Relaxed structures: In2YAlN4

One point defect at a time was put into strained In2YAlN4: N vacancy (next to 1 Al); Al vacancy; In vacancy (site 2 of 2). The perfect cell has 32 atoms. Its lattice was held, and the atoms relaxed.

In2YAlN4 (P3m1), under +1.5% of biaxial strain in the (0001) plane (on the ordered crystal's own axes), relaxed in PBE (VASP):
{"group": "P3m1", "cell": {"a": 3.58, "c": 11.174}, "sites": [["Al", "1c", "2/3", "1/3", 0.5001], ["In", "1b", "1/3", "2/3", 0.2613], ["In", "1c", "2/3", "1/3", 0.0028], ["N", "1b", "1/3", "2/3", 0.4601], ["N", "1b", "1/3", "2/3", 0.9375], ["N", "1c", "2/3", "1/3", 0.1997], ["N", "1c", "2/3", "1/3", 0.6665], ["Y", "1b", "1/3", "2/3", 0.7312]]}

A neutral N vacancy (next to 1 Al) in In2YAlN4 (P3m1), under +1.5% of biaxial strain in the (0001) plane (on the ordered crystal's own axes), 32-atom cell, relaxed in PBE (VASP):
{"group": "P3m1", "cell": {"a": 7.161, "c": 11.174}, "sites": [["Al", "1a", 0, 0, 0.5021], ["Al", "3d", 0.0052, 0.5026, 0.4989], ["In", "1a", 0, 0, 0.0026], ["In", "1b", "1/3", "2/3", 0.7409], ["In", "3d", 0.332, 0.166, 0.7385], ["In", "3d", 0.5014, 0.0027, 0.9974], ["N", "1a", 0, 0, 0.8031], ["N", "1b", "1/3", "2/3", 0.0582], ["N", "1b", "1/3", "2/3", 0.539], ["N", "3d", 0.0019, 0.501, 0.3311], ["N", "3d", 0.3295, 0.1648, 0.534], ["N", "3d", 0.3346, 0.1673, 0.07], ["N", "3d", 0.5008, 0.0016, 0.7989], ["Y", "1b", "1/3", "2/3", 0.2597], ["Y", "3d", 0.3317, 0.1658, 0.2726]]}

A neutral Al vacancy in In2YAlN4 (P3m1), under +1.5% of biaxial strain in the (0001) plane (on the ordered crystal's own axes), 32-atom cell, spin-polarized, relaxed in PBE (VASP):
{"group": "P3m1", "cell": {"a": 7.161, "c": 11.174}, "sites": [["Al", "3d", 0.5014, 0.0029, 0.4989], ["In", "1a", 0, 0, 0.9986], ["In", "1b", "1/3", "2/3", 0.7393], ["In", "3d", 0.3342, 0.1671, 0.7377], ["In", "3d", 0.5002, 0.0004, 0.9972], ["N", "1a", 0, 0, 0.3167], ["N", "1a", 0, 0, 0.7985], ["N", "1b", "1/3", "2/3", 0.0605], ["N", "1b", "1/3", "2/3", 0.541], ["N", "3d", 0.0007, 0.5004, 0.8022], ["N", "3d", 0.0042, 0.5021, 0.3332], ["N", "3d", 0.334, 0.167, 0.0614], ["N", "3d", 0.4011, 0.2005, 0.5469], ["Y", "1b", "1/3", "2/3", 0.2667], ["Y", "3d", 0.3337, 0.1669, 0.2699]]}

A neutral In vacancy (site 2 of 2) in In2YAlN4 (P3m1), under +1.5% of biaxial strain in the (0001) plane (on the ordered crystal's own axes), 32-atom cell, spin-polarized, relaxed in PBE (VASP):
{"group": "P3m1", "cell": {"a": 7.161, "c": 11.174}, "sites": [["Al", "1a", 0, 0, 0.5032], ["Al", "3d", 0.0009, 0.5005, 0.5007], ["In", "1b", "1/3", "2/3", 0.7375], ["In", "3d", 0.0031, 0.5015, 0.9959], ["In", "3d", 0.3397, 0.1699, 0.739], ["N", "1a", 0, 0, 0.3364], ["N", "1a", 0, 0, 0.7671], ["N", "1b", "1/3", "2/3", 0.0615], ["N", "1b", "1/3", "2/3", 0.5407], ["N", "3d", 0.0016, 0.5008, 0.7997], ["N", "3d", 0.0017, 0.5009, 0.3353], ["N", "3d", 0.3357, 0.1678, 0.5397], ["N", "3d", 0.3663, 0.1832, 0.0688], ["Y", "1b", "1/3", "2/3", 0.2684], ["Y", "3d", 0.3336, 0.1668, 0.2713]]}
